Relaxed structures: RuSb2

Biaxial strain was applied to RuSb2 in the (100) plane. Positive strain is tensile. The atoms and the rest of the lattice relaxed, so that the only stress is the imposed one.

RuSb2 (Pnnm), -1.5% biaxial strain in the (100) plane, relaxed in PBEsol (VASP):
{"group": "Pnnm", "cell": {"a": 6.021, "b": 6.56, "c": 3.128}, "sites": [["Ru", "2a", 0, 0, 0], ["Sb", "4g", 0.1829, 0.3581, 0]]}

RuSb2 (Pnnm), -1.5% biaxial strain in the (100) plane, relaxed in PBE (SIESTA):
{"group": "Pnnm", "cell": {"a": 6.139, "b": 6.697, "c": 3.201}, "sites": [["Ru", "2a", 0, 0, 0], ["Sb", "4g", 0.182, 0.3583, 0]]}

RuSb2 (Pnnm), -0.75% biaxial strain in the (100) plane, relaxed in PBEsol (VASP):
{"group": "Pnnm", "cell": {"a": 5.989, "b": 6.61, "c": 3.152}, "sites": [["Ru", "2a", 0, 0, 0], ["Sb", "4g", 0.1827, 0.3576, 0]]}

RuSb2 (Pnnm), -0.75% biaxial strain in the (100) plane, relaxed in PBE (SIESTA):
{"group": "Pnnm", "cell": {"a": 6.106, "b": 6.748, "c": 3.226}, "sites": [["Ru", "2a", 0, 0, 0], ["Sb", "4g", 0.1818, 0.3578, 0]]}

RuSb2 (Pnnm), +0.75% biaxial strain in the (100) plane, relaxed in PBEsol (VASP):
{"group": "Pnnm", "cell": {"a": 5.925, "b": 6.71, "c": 3.2}, "sites": [["Ru", "2a", 0, 0, 0], ["Sb", "4g", 0.1823, 0.3567, 0]]}

RuSb2 (Pnnm), +0.75% biaxial strain in the (100) plane, relaxed in PBE (SIESTA):
{"group": "Pnnm", "cell": {"a": 6.044, "b": 6.849, "c": 3.274}, "sites": [["Ru", "2a", 0, 0, 0], ["Sb", "4g", 0.1816, 0.357, 0]]}

RuSb2 (Pnnm), +1.5% biaxial strain in the (100) plane, relaxed in PBEsol (VASP):
{"group": "Pnnm", "cell": {"a": 5.893, "b": 6.76, "c": 3.223}, "sites": [["Ru", "2a", 0, 0, 0], ["Sb", "4g", 0.1821, 0.3563, 0]]}

RuSb2 (Pnnm), +1.5% biaxial strain in the (100) plane, relaxed in r2SCAN (VASP):
{"group": "Pnnm", "cell": {"a": 5.919, "b": 6.814, "c": 3.262}, "sites": [["Ru", "2a", 0, 0, 0], ["Sb", "4g", 0.1825, 0.358, 0]]}

RuSb2 (Pnnm), +1.5% biaxial strain in the (100) plane, relaxed in PBE (SIESTA):
{"group": "Pnnm", "cell": {"a": 6.014, "b": 6.9, "c": 3.299}, "sites": [["Ru", "2a", 0, 0, 0], ["Sb", "4g", 0.1816, 0.3567, 0]]}

RuSb2 (Pnnm), +1.5% biaxial strain in the (100) plane, other dimensions held, relaxed in PBEsol (VASP):
{"group": "Pnnm", "cell": {"a": 5.957, "b": 6.76, "c": 3.223}, "sites": [["Ru", "2a", 0, 0, 0], ["Sb", "4g", 0.1829, 0.3567, 0]]}

RuSb2 (Pnnm), +1.5% biaxial strain in the (100) plane, other dimensions held, relaxed in PBE (SIESTA):
{"group": "Pnnm", "cell": {"a": 6.075, "b": 6.9, "c": 3.299}, "sites": [["Ru", "2a", 0, 0, 0], ["Sb", "4g", 0.1823, 0.3571, 0]]}
